Magnetic moments of Nd4Ni13B4 (Cmmm)

The starting structure is that of Tb4Ni13C4 (Cmmm), with Tb replaced by Nd, and C replaced by B.

Method
VASP relaxed the atoms and the lattice in PBE, with PBE PAW potentials (B, Ni_pv, Nd_3), a 520 eV cutoff, Gaussian smearing of 0.1 eV and 3×3×7 k-points along the computed cell's own vectors. The spins are collinear and spin–orbit coupling is left out, so no moment has an orbital part. An atom's moment is the part within a sphere round it, so the atoms' moments needn't add up to the cell's.

Computing times, on virtual CPUs of a shared server
Method | k-points | Work | Runs | Total CPU time
PBE (VASP) | 3×3×7 | 1 cell of 21 atoms, relaxed | 4 | 4.3 h
A total includes any relaxation, mostly from another method's geometry, and further runs for band edges, spin states, other properties or references, whose cells and meshes can differ.

The 4f electrons of Nd are frozen in the core, as in Nd³⁺, so no computed moment includes theirs. By Hund's rules the free ion has 3.27 μB, from spin and orbit together, and a crystal's field can lower that. The PBE formation energy is against the pure elements, each relaxed by the same method, and has no fitted corrections. In a test on known compounds, such values lay typically 0.05 eV per atom from measured enthalpies, and over 0.18 in one case of ten. It doesn't show whether the crystal is stable against other compounds.

Structure
The crystal is orthorhombic (Cmmm). Its 21-atom cell in POSCAR format:
Nd4Ni13B4
1.0
6.0759 -6.1162 0
6.0759 6.1162 0
0 0 3.9508
B Ni Nd
4 13 4
Direct
0.4351 0.5649 0
0.5649 0.4351 0
0.5 0 0
0 0.5 0
0.5 0 0.5
0 0.5 0.5
0 0 0
0.4234 0.7906 0
0.5766 0.2094 0
0.2094 0.5766 0
0.7906 0.4234 0
0.7151 0.927 0
0.2849 0.073 0
0.073 0.2849 0
0.927 0.7151 0
0.8793 0.8793 0.5
0.1207 0.1207 0.5
0.8077 0.1923 0.5
0.1923 0.8077 0.5
0.6548 0.6548 0.5
0.3452 0.3452 0.5

Spin moments in μB, without the 4f electrons of Nd, in the same order of atoms:
PBE: 0.00 0.00 0.00 0.00 0.00 0.00 0.00 0.00 0.00 0.00 0.00 0.00 0.00 0.00 0.00 0.00 0.00 0.00 0.00 0.00 0.00

Results
Property | Method and value
Net spin moment of the 21-atom cell, without the 4f electrons of Nd | PBE gives 0.00 μB
Formation energy | PBE gives −0.329 eV/atom
Volume | PBE gives 13.98 Å³ per atom

In PBE the state given has no atom with a moment of 0.1 μB or more, and no gap or one of under 0.1 eV. Its spins started with sizes of 1.5 μB on Ni. The crystal was first relaxed from a start with parallel spins, and two other patterns of signs were then tried at that geometry. Both ended with much the same moments as the first. An order that wasn't tried may lie lower. The relaxation kept the symmetry of the atoms and their starting spins. Any distortions of under 0.02 Å were then averaged out.